Relaxed structures: Cd5S2SeTe2

A uniaxial stress strained Cd5S2SeTe2 along [001]. Positive strain is tensile. Indices refer to the conventional cell of the ordered crystal (I-4m2). The atoms and the rest of the lattice relaxed, so that the only stress is the imposed one.

Cd5S2SeTe2 (I-4m2), relaxed in AM05 (SIESTA):
{"group": "I-4m2", "cell": {"a": 4.386, "c": 30.668}, "sites": [["Cd", "2b", 0, 0, 0.5], ["Cd", "4e", 0, 0, 0.1131], ["Cd", "4e", 0, 0, 0.2987], ["S", "4f", 0, 0.5, 0.6574], ["Se", "2c", 0, 0.5, 0.25], ["Te", "4f", 0, 0.5, 0.0566]]}

Cd5S2SeTe2 (I-4m2), -2.4% uniaxial strain along [001], relaxed in PBE (Quantum ESPRESSO):
{"group": "I-4m2", "cell": {"a": 4.489, "c": 30.337}, "sites": [["Cd", "2b", 0, 0, 0.5], ["Cd", "4e", 0, 0, 0.1136], ["Cd", "4e", 0, 0, 0.2985], ["S", "4f", 0, 0.5, 0.6577], ["Se", "2c", 0, 0.5, 0.25], ["Te", "4f", 0, 0.5, 0.0568]]}

Cd5S2SeTe2 (I-4m2), -2.4% uniaxial strain along [001], relaxed in AM05 (SIESTA):
{"group": "I-4m2", "cell": {"a": 4.429, "c": 29.932}, "sites": [["Cd", "2b", 0, 0, 0.5], ["Cd", "4e", 0, 0, 0.1137], ["Cd", "4e", 0, 0, 0.2987], ["S", "4f", 0, 0.5, 0.6577], ["Se", "2c", 0, 0.5, 0.25], ["Te", "4f", 0, 0.5, 0.0568]]}

Cd5S2SeTe2 (I-4m2), -1.2% uniaxial strain along [001], relaxed in PBE (Quantum ESPRESSO):
{"group": "I-4m2", "cell": {"a": 4.467, "c": 30.71}, "sites": [["Cd", "2b", 0, 0, 0.5], ["Cd", "4e", 0, 0, 0.1133], ["Cd", "4e", 0, 0, 0.2986], ["S", "4f", 0, 0.5, 0.6575], ["Se", "2c", 0, 0.5, 0.25], ["Te", "4f", 0, 0.5, 0.0566]]}

Cd5S2SeTe2 (I-4m2), -1.2% uniaxial strain along [001], relaxed in AM05 (SIESTA):
{"group": "I-4m2", "cell": {"a": 4.407, "c": 30.3}, "sites": [["Cd", "2b", 0, 0, 0.5], ["Cd", "4e", 0, 0, 0.1134], ["Cd", "4e", 0, 0, 0.2987], ["S", "4f", 0, 0.5, 0.6575], ["Se", "2c", 0, 0.5, 0.25], ["Te", "4f", 0, 0.5, 0.0567]]}

Cd5S2SeTe2 (I-4m2), +1.2% uniaxial strain along [001], relaxed in PBE (Quantum ESPRESSO):
{"group": "I-4m2", "cell": {"a": 4.425, "c": 31.456}, "sites": [["Cd", "2b", 0, 0, 0.5], ["Cd", "4e", 0, 0, 0.1128], ["Cd", "4e", 0, 0, 0.2986], ["S", "4f", 0, 0.5, 0.6572], ["Se", "2c", 0, 0.5, 0.25], ["Te", "4f", 0, 0.5, 0.0564]]}

Cd5S2SeTe2 (I-4m2), +1.2% uniaxial strain along [001], relaxed in AM05 (SIESTA):
{"group": "I-4m2", "cell": {"a": 4.366, "c": 31.036}, "sites": [["Cd", "2b", 0, 0, 0.5], ["Cd", "4e", 0, 0, 0.1129], ["Cd", "4e", 0, 0, 0.2988], ["S", "4f", 0, 0.5, 0.6572], ["Se", "2c", 0, 0.5, 0.25], ["Te", "4f", 0, 0.5, 0.0564]]}

Cd5S2SeTe2 (I-4m2), +2.4% uniaxial strain along [001], relaxed in PBE (Quantum ESPRESSO):
{"group": "I-4m2", "cell": {"a": 4.405, "c": 31.829}, "sites": [["Cd", "2b", 0, 0, 0.5], ["Cd", "4e", 0, 0, 0.1126], ["Cd", "4e", 0, 0, 0.2987], ["S", "4f", 0, 0.5, 0.6571], ["Se", "2c", 0, 0.5, 0.25], ["Te", "4f", 0, 0.5, 0.0563]]}

Cd5S2SeTe2 (I-4m2), +2.4% uniaxial strain along [001], relaxed in AM05 (SIESTA):
{"group": "I-4m2", "cell": {"a": 4.345, "c": 31.404}, "sites": [["Cd", "2b", 0, 0, 0.5], ["Cd", "4e", 0, 0, 0.1127], ["Cd", "4e", 0, 0, 0.2988], ["S", "4f", 0, 0.5, 0.657], ["Se", "2c", 0, 0.5, 0.25], ["Te", "4f", 0, 0.5, 0.0563]]}

Cd5S2SeTe2 (I-4m2), +2.4% uniaxial strain along [001], other dimensions held, relaxed in PBE (Quantum ESPRESSO):
{"group": "I-4m2", "cell": {"a": 4.446, "c": 31.829}, "sites": [["Cd", "2b", 0, 0, 0.5], ["Cd", "4e", 0, 0, 0.1126], ["Cd", "4e", 0, 0, 0.2986], ["S", "4f", 0, 0.5, 0.6571], ["Se", "2c", 0, 0.5, 0.25], ["Te", "4f", 0, 0.5, 0.0563]]}

Cd5S2SeTe2 (I-4m2), +2.4% uniaxial strain along [001], other dimensions held, relaxed in AM05 (SIESTA):
{"group": "I-4m2", "cell": {"a": 4.387, "c": 31.404}, "sites": [["Cd", "2b", 0, 0, 0.5], ["Cd", "4e", 0, 0, 0.1127], ["Cd", "4e", 0, 0, 0.2987], ["S", "4f", 0, 0.5, 0.6571], ["Se", "2c", 0, 0.5, 0.25], ["Te", "4f", 0, 0.5, 0.0563]]}
